Orthorhombic Hf2Zr3N5 from first principles

The starting structure is that of ZrN (Fm-3m), with 2/5 of the Zr replaced by Hf in one ordered arrangement.

Method
The geometry is from PBEsol (VASP, 520 eV cutoff) under symmetry constraints. Values from the machine-learned potential PET-OMat-S follow a separate relaxation.

Computing times, on virtual CPUs of a shared server
Method | k-points | One run
PBEsol (VASP) | 9×9×9 | 7 min on 2 CPUs
PET-OMat-S | n/a | under 1 s on 1 CPU
One run is the wall time to compute the 10-atom cell from scratch, at fixed geometry with those k-points, plus any analysis of its bands, orbitals and charges, which differs between methods.

The density of states is a broadened average over interpolated bands, and can be 20% or more from the value at the Fermi level itself.

Structure
{"space_group": "Immm (No. 71)", "abc_angstrom": [3.2, 4.529, 16.028], "angles": [90, 90, 90], "sites": [["N", "4i", 0, 0, 0.2027], ["N", "4i", 0, 0, 0.3972], ["N", "2a", 0, 0, 0], ["Zr", "4j", 0.5, 0, 0.0995], ["Zr", "2d", 0, 0.5, 0], ["Hf", "4j", 0, 0.5, 0.1996]]}

Properties
Method | Formation energy (eV/atom) | Volume per atom (Å³) | Bulk modulus (GPa) | Density of states at E_F (states/eV per atom)
PBEsol | −1.979 | 11.62 | n/a | 0.29
PET-OMat-S | −1.818 | 11.94 | 242 | n/a

It has no band gap in PBEsol, and the states at the Fermi level are mainly Zr d and Hf d.

Stability
At 0 K, PET-OMat-S finds no imaginary vibration in a supercell of 80 atoms.